Crystal record: Li2Cu2WS4 (I-42m)

This crystal was built from Cu4TiS4 (I-42m) by making a 1 + 1 superlattice of Cu and Li (110) planes (on the ordered crystal's own axes), then replacing Ti by W.

How was it computed?
Structure relaxed by PBE in the program VASP. Relaxed separately: the machine-learned potential PET-OMat-S.

Computing times, on virtual CPUs of a shared server
Method | k-points | One run
PBE (VASP) | 6×6×6 | not given
r2SCAN (GPAW) | 6×6×6 | 4 min on 6 CPUs
HSE06 (VASP) | 3×3×3 | not given
PET-OMat-S | n/a | under 1 s on 1 CPU
One run is the wall time to compute the 9-atom cell from scratch, at fixed geometry with those k-points, plus any analysis of its bands, orbitals and charges, which differs between methods.

The density of states is a broadened average over interpolated bands, and can be 20% or more from the value at the Fermi level itself. The formation energy's elemental references include the S8 molecule.

Where are the atoms?
The crystal is tetragonal (I-42m). Its primitive cell in POSCAR format:
Li2Cu2WS4
1.0
-2.3875 -3.2983 4.0717
2.3875 3.2983 4.0717
-1.6425 6.2154 0
S W Li Cu
4 1 2 2
Direct
0.3651 0.6349 0.266
0.6349 0.9009 0.734
0.0991 0.3651 0.734
0.9009 0.0991 0.266
0 0 0
0 0.5 0
0.5 0 0
0.2755 0.7245 0.5509
0.7245 0.2755 0.4491

What does the calculation predict?
Formation energy (eV/atom): PBE gives −0.441, PET-OMat-S gives −0.461
Volume per atom (Å³): PBE gives 18.33, PET-OMat-S gives 18.43
Bulk modulus (GPa): PET-OMat-S gives 47
Density of states at E_F (states/eV per atom): PBE gives 0.82

It has no band gap in PBE.

What is known of its stability?
At 0 K, PET-OMat-S finds no imaginary vibration in a supercell of 72 atoms.